Relaxed structures: LiInO2

In LiInO2, every O atom was replaced by S or Se. Each began in the structure of LiInO2, and the atoms and the lattice relaxed within its symmetry.

LiInS2 (I41/amd), relaxed in PBEsol (VASP):
{"group": "I4_1/amd", "origin": 2, "cell": {"a": 5.301, "c": 10.558}, "sites": [["In", "4b", 0, 0.25, 0.375], ["Li", "4a", 0, 0.25, 0.875], ["S", "8e", 0, 0.25, 0.1351]]}

LiInSe2 (I41/amd), relaxed in r2SCAN (VASP):
{"group": "I4_1/amd", "origin": 2, "cell": {"a": 5.608, "c": 11.157}, "sites": [["In", "4b", 0, 0.25, 0.375], ["Li", "4a", 0, 0.25, 0.875], ["Se", "8e", 0, 0.25, 0.1366]]}
